Relaxed structures: Zr6PtSb2

Biaxial strain was applied to Zr6PtSb2 in the (11-20) plane. Positive strain is tensile. The atoms and the rest of the lattice relaxed, so that the only stress is the imposed one.

Zr6PtSb2 (P-62m), relaxed in r2SCAN (our DFT code):
{"group": "P-62m", "cell": {"a": 7.849, "c": 3.715}, "sites": [["Pt", "1a", 0, 0, 0], ["Sb", "2d", "1/3", "2/3", 0.5], ["Zr", "3f", 0, 0.5944, 0], ["Zr", "3g", 0, 0.2502, 0.5]]}

Zr6PtSb2 (P-62m), relaxed in PBEsol (our DFT code):
{"group": "P-62m", "cell": {"a": 7.781, "c": 3.662}, "sites": [["Pt", "1a", 0, 0, 0], ["Sb", "2d", "1/3", "2/3", 0.5], ["Zr", "3f", 0, 0.5949, 0], ["Zr", "3g", 0, 0.2521, 0.5]]}

Zr6PtSb2 (P-62m), relaxed in rev-vdW-DF2 (VASP):
{"group": "P-62m", "cell": {"a": 7.833, "c": 3.687}, "sites": [["Pt", "1a", 0, 0, 0], ["Sb", "2d", "1/3", "2/3", 0.5], ["Zr", "3f", 0, 0.5954, 0], ["Zr", "3g", 0, 0.252, 0.5]]}

Zr6PtSb2 (P-62m), relaxed in MS-B86bl (VASP):
{"group": "P-62m", "cell": {"a": 7.844, "c": 3.695}, "sites": [["Pt", "1a", 0, 0, 0], ["Sb", "2d", "1/3", "2/3", 0.5], ["Zr", "3f", 0, 0.5948, 0], ["Zr", "3g", 0, 0.2506, 0.5]]}

Zr6PtSb2 (P-62m), relaxed in r2SCAN+SOC (our DFT code):
{"group": "P-62m", "cell": {"a": 7.843, "c": 3.717}, "sites": [["Pt", "1a", 0, 0, 0], ["Sb", "2d", "1/3", "2/3", 0.5], ["Zr", "3f", 0, 0.5946, 0], ["Zr", "3g", 0, 0.25, 0.5]]}

Zr6PtSb2 (P-62m), relaxed in HSE06 (our DFT code):
{"group": "P-62m", "cell": {"a": 7.825, "c": 3.696}, "sites": [["Pt", "1a", 0, 0, 0], ["Sb", "2d", "1/3", "2/3", 0.5], ["Zr", "3f", 0, 0.5952, 0], ["Zr", "3g", 0, 0.2498, 0.5]]}

Zr6PtSb2 (P-62m), +1.2% biaxial strain in the (11-20) plane, relaxed in r2SCAN (our DFT code):
{"group": "Amm2", "cell": {"a": 3.759, "b": 13.758, "c": 7.773}, "sites": [["Pt", "2a", 0, 0, 0.9993], ["Sb", "4e", 0.5, 0.1669, 0.4997], ["Zr", "2a", 0, 0, 0.5936], ["Zr", "2b", 0.5, 0, 0.2501], ["Zr", "4d", 0, 0.2029, 0.2022], ["Zr", "4e", 0.5, 0.1246, 0.8767]]}

Zr6PtSb2 (P-62m), +1.2% biaxial strain in the (11-20) plane, relaxed in PBEsol (our DFT code):
{"group": "Amm2", "cell": {"a": 3.706, "b": 13.639, "c": 7.702}, "sites": [["Pt", "2a", 0, 0, 0.9992], ["Sb", "4e", 0.5, 0.1668, 0.4996], ["Zr", "2a", 0, 0, 0.594], ["Zr", "2b", 0.5, 0, 0.2519], ["Zr", "4d", 0, 0.2027, 0.2019], ["Zr", "4e", 0.5, 0.1256, 0.8759]]}

Zr6PtSb2 (P-62m), +1.2% biaxial strain in the (11-20) plane, relaxed in MS-B86bl (VASP):
{"group": "Amm2", "cell": {"a": 3.74, "b": 13.749, "c": 7.768}, "sites": [["Pt", "2a", 0, 0, 0.9993], ["Sb", "4e", 0.5, 0.1668, 0.4997], ["Zr", "2a", 0, 0, 0.5941], ["Zr", "2b", 0.5, 0, 0.2504], ["Zr", "4d", 0, 0.2028, 0.202], ["Zr", "4e", 0.5, 0.1248, 0.8764]]}

Zr6PtSb2 (P-62m), +1.2% biaxial strain in the (11-20) plane, relaxed in r2SCAN+SOC (our DFT code):
{"group": "Amm2", "cell": {"a": 3.762, "b": 13.747, "c": 7.767}, "sites": [["Pt", "2a", 0, 0, 0.9993], ["Sb", "4e", 0.5, 0.1669, 0.4997], ["Zr", "2a", 0, 0, 0.5937], ["Zr", "2b", 0.5, 0, 0.2499], ["Zr", "4d", 0, 0.2027, 0.2021], ["Zr", "4e", 0.5, 0.1244, 0.8767]]}

Zr6PtSb2 (P-62m), +2.4% biaxial strain in the (11-20) plane, relaxed in r2SCAN (our DFT code):
{"group": "Amm2", "cell": {"a": 3.804, "b": 13.921, "c": 7.696}, "sites": [["Pt", "2a", 0, 0, 0.9987], ["Sb", "4e", 0.5, 0.1672, 0.4993], ["Zr", "2a", 0, 0, 0.5926], ["Zr", "2b", 0.5, 0, 0.2504], ["Zr", "4d", 0, 0.2029, 0.2015], ["Zr", "4e", 0.5, 0.1239, 0.8783]]}

Zr6PtSb2 (P-62m), +2.4% biaxial strain in the (11-20) plane, relaxed in PBEsol (our DFT code):
{"group": "Amm2", "cell": {"a": 3.75, "b": 13.801, "c": 7.623}, "sites": [["Pt", "2a", 0, 0, 0.9986], ["Sb", "4e", 0.5, 0.1671, 0.4992], ["Zr", "2a", 0, 0, 0.5933], ["Zr", "2b", 0.5, 0, 0.2521], ["Zr", "4d", 0, 0.203, 0.2011], ["Zr", "4e", 0.5, 0.125, 0.8777]]}

Zr6PtSb2 (P-62m), +2.4% biaxial strain in the (11-20) plane, relaxed in MS-B86bl (VASP):
{"group": "Amm2", "cell": {"a": 3.784, "b": 13.912, "c": 7.692}, "sites": [["Pt", "2a", 0, 0, 0.9986], ["Sb", "4e", 0.5, 0.1671, 0.4993], ["Zr", "2a", 0, 0, 0.5933], ["Zr", "2b", 0.5, 0, 0.2506], ["Zr", "4d", 0, 0.2029, 0.2014], ["Zr", "4e", 0.5, 0.1242, 0.8781]]}

Zr6PtSb2 (P-62m), +2.4% biaxial strain in the (11-20) plane, relaxed in r2SCAN+SOC (our DFT code):
{"group": "Amm2", "cell": {"a": 3.807, "b": 13.91, "c": 7.691}, "sites": [["Pt", "2a", 0, 0, 0.9987], ["Sb", "4e", 0.5, 0.1672, 0.4993], ["Zr", "2a", 0, 0, 0.5928], ["Zr", "2b", 0.5, 0, 0.2502], ["Zr", "4d", 0, 0.2027, 0.2015], ["Zr", "4e", 0.5, 0.1237, 0.8784]]}

Zr6PtSb2 (P-62m), +3.6% biaxial strain in the (11-20) plane, relaxed in r2SCAN (our DFT code):
{"group": "Amm2", "cell": {"a": 3.849, "b": 14.084, "c": 7.619}, "sites": [["Pt", "2a", 0, 0, 0.9982], ["Sb", "4e", 0.5, 0.1678, 0.4989], ["Zr", "2a", 0, 0, 0.5917], ["Zr", "2b", 0.5, 0, 0.2511], ["Zr", "4d", 0, 0.2029, 0.2008], ["Zr", "4e", 0.5, 0.1231, 0.8798]]}

Zr6PtSb2 (P-62m), +3.6% biaxial strain in the (11-20) plane, relaxed in PBEsol (our DFT code):
{"group": "Amm2", "cell": {"a": 3.794, "b": 13.962, "c": 7.544}, "sites": [["Pt", "2a", 0, 0, 0.9981], ["Sb", "4e", 0.5, 0.1676, 0.4986], ["Zr", "2a", 0, 0, 0.5925], ["Zr", "2b", 0.5, 0, 0.2529], ["Zr", "4d", 0, 0.2031, 0.2002], ["Zr", "4e", 0.5, 0.1242, 0.8794]]}

Zr6PtSb2 (P-62m), +3.6% biaxial strain in the (11-20) plane, relaxed in rev-vdW-DF2 (VASP):
{"group": "Amm2", "cell": {"a": 3.82, "b": 14.056, "c": 7.593}, "sites": [["Pt", "2a", 0, 0, 0.998], ["Sb", "4e", 0.5, 0.1676, 0.4987], ["Zr", "2a", 0, 0, 0.5928], ["Zr", "2b", 0.5, 0, 0.2528], ["Zr", "4d", 0, 0.2027, 0.1999], ["Zr", "4e", 0.5, 0.1242, 0.8795]]}

Zr6PtSb2 (P-62m), +3.6% biaxial strain in the (11-20) plane, relaxed in MS-B86bl (VASP):
{"group": "Amm2", "cell": {"a": 3.828, "b": 14.076, "c": 7.615}, "sites": [["Pt", "2a", 0, 0, 0.9982], ["Sb", "4e", 0.5, 0.1676, 0.4988], ["Zr", "2a", 0, 0, 0.5925], ["Zr", "2b", 0.5, 0, 0.2513], ["Zr", "4d", 0, 0.2031, 0.2006], ["Zr", "4e", 0.5, 0.1234, 0.8796]]}

Zr6PtSb2 (P-62m), +3.6% biaxial strain in the (11-20) plane, relaxed in r2SCAN+SOC (our DFT code):
{"group": "Amm2", "cell": {"a": 3.851, "b": 14.073, "c": 7.614}, "sites": [["Pt", "2a", 0, 0, 0.9983], ["Sb", "4e", 0.5, 0.1678, 0.499], ["Zr", "2a", 0, 0, 0.5918], ["Zr", "2b", 0.5, 0, 0.2509], ["Zr", "4d", 0, 0.2027, 0.2007], ["Zr", "4e", 0.5, 0.1228, 0.8798]]}

Zr6PtSb2 (P-62m), +3.6% biaxial strain in the (11-20) plane, relaxed in HSE06 (our DFT code):
{"group": "Amm2", "cell": {"a": 3.83, "b": 14.04, "c": 7.614}, "sites": [["Pt", "2a", 0, 0, 0.9986], ["Sb", "4e", 0.5, 0.1677, 0.499], ["Zr", "2a", 0, 0, 0.5926], ["Zr", "2b", 0.5, 0, 0.2504], ["Zr", "4d", 0, 0.2024, 0.2007], ["Zr", "4e", 0.5, 0.1227, 0.8796]]}

Zr6PtSb2 (P-62m), +3.6% biaxial strain in the (11-20) plane, other dimensions held, relaxed in r2SCAN (our DFT code):
{"group": "Amm2", "cell": {"a": 3.849, "b": 14.084, "c": 7.849}, "sites": [["Pt", "2a", 0, 0, 0.999], ["Sb", "4e", 0.5, 0.1672, 0.4996], ["Zr", "2a", 0, 0, 0.5933], ["Zr", "2b", 0.5, 0, 0.248], ["Zr", "4d", 0, 0.2025, 0.2016], ["Zr", "4e", 0.5, 0.1228, 0.8786]]}

Zr6PtSb2 (P-62m), +3.6% biaxial strain in the (11-20) plane, other dimensions held, relaxed in PBEsol (our DFT code):
{"group": "Amm2", "cell": {"a": 3.794, "b": 13.962, "c": 7.781}, "sites": [["Pt", "2a", 0, 0, 0.9989], ["Sb", "4e", 0.5, 0.1671, 0.4995], ["Zr", "2a", 0, 0, 0.594], ["Zr", "2b", 0.5, 0, 0.2498], ["Zr", "4d", 0, 0.2024, 0.2013], ["Zr", "4e", 0.5, 0.1238, 0.8779]]}

Zr6PtSb2 (P-62m), +3.6% biaxial strain in the (11-20) plane, other dimensions held, relaxed in MS-B86bl (VASP):
{"group": "Amm2", "cell": {"a": 3.828, "b": 14.076, "c": 7.844}, "sites": [["Pt", "2a", 0, 0, 0.9989], ["Sb", "4e", 0.5, 0.1671, 0.4995], ["Zr", "2a", 0, 0, 0.5939], ["Zr", "2b", 0.5, 0, 0.2483], ["Zr", "4d", 0, 0.2025, 0.2015], ["Zr", "4e", 0.5, 0.1231, 0.8784]]}

Zr6PtSb2 (P-62m), +3.6% biaxial strain in the (11-20) plane, other dimensions held, relaxed in r2SCAN+SOC (our DFT code):
{"group": "Amm2", "cell": {"a": 3.851, "b": 14.073, "c": 7.843}, "sites": [["Pt", "2a", 0, 0, 0.9989], ["Sb", "4e", 0.5, 0.1672, 0.4996], ["Zr", "2a", 0, 0, 0.5935], ["Zr", "2b", 0.5, 0, 0.2478], ["Zr", "4d", 0, 0.2023, 0.2016], ["Zr", "4e", 0.5, 0.1226, 0.8787]]}
